Relaxed structures: BP

In BP, every B atom was replaced by Al or Ga. Each began in the structure of BP, and the atoms and the lattice relaxed within its symmetry.

BP (P-6m2), relaxed in rev-vdW-DF2 (VASP):
{"group": "P-6m2", "cell": {"a": 3.21, "c": 7.156}, "sites": [["B", "1a", 0, 0, 0], ["B", "1d", "1/3", "2/3", 0.5], ["P", "1c", "1/3", "2/3", 0], ["P", "1f", "2/3", "1/3", 0.5]]}

BP (P-6m2), relaxed in LDA (GPAW):
{"group": "P-6m2", "cell": {"a": 3.181, "c": 7.012}, "sites": [["B", "1a", 0, 0, 0], ["B", "1d", "1/3", "2/3", 0.5], ["P", "1c", "1/3", "2/3", 0], ["P", "1f", "2/3", "1/3", 0.5]]}

AlP (P-6m2), unstable to distortion according to a learned potential, relaxed in rev-vdW-DF2 (VASP):
{"group": "P-6m2", "cell": {"a": 3.986, "c": 6.033}, "sites": [["Al", "1a", 0, 0, 0], ["Al", "1d", "1/3", "2/3", 0.5], ["P", "1c", "1/3", "2/3", 0], ["P", "1f", "2/3", "1/3", 0.5]]}

AlP (P-6m2), unstable to distortion according to a learned potential, relaxed in r2SCAN+rVV10 (VASP) (doubtful: it relaxed to a cell whose proportions differ from the given one's by over 8%):
{"group": "P-6m2", "cell": {"a": 3.935, "c": 6.592}, "sites": [["Al", "1a", 0, 0, 0], ["Al", "1d", "1/3", "2/3", 0.5], ["P", "1c", "1/3", "2/3", 0], ["P", "1f", "2/3", "1/3", 0.5]]}

AlP (P-6m2), unstable to distortion according to a learned potential, relaxed in LDA (CP2K):
{"group": "P-6m2", "cell": {"a": 3.961, "c": 5.742}, "sites": [["Al", "1a", 0, 0, 0], ["Al", "1d", "1/3", "2/3", 0.5], ["P", "1c", "1/3", "2/3", 0], ["P", "1f", "2/3", "1/3", 0.5]]}

GaP (P-6m2), unstable to distortion according to a learned potential, relaxed in rev-vdW-DF2 (VASP):
{"group": "P-6m2", "cell": {"a": 3.922, "c": 6.995}, "sites": [["Ga", "1a", 0, 0, 0], ["Ga", "1d", "1/3", "2/3", 0.5], ["P", "1c", "1/3", "2/3", 0], ["P", "1f", "2/3", "1/3", 0.5]]}

GaP (P-6m2), unstable to distortion according to a learned potential, relaxed in LDA (GPAW):
{"group": "P-6m2", "cell": {"a": 3.919, "c": 6.49}, "sites": [["Ga", "1a", 0, 0, 0], ["Ga", "1d", "1/3", "2/3", 0.5], ["P", "1c", "1/3", "2/3", 0], ["P", "1f", "2/3", "1/3", 0.5]]}

GaP (P-6m2), unstable to distortion according to a learned potential, relaxed in r2SCAN+rVV10 (VASP):
{"group": "P-6m2", "cell": {"a": 3.889, "c": 7.078}, "sites": [["Ga", "1a", 0, 0, 0], ["Ga", "1d", "1/3", "2/3", 0.5], ["P", "1c", "1/3", "2/3", 0], ["P", "1f", "2/3", "1/3", 0.5]]}
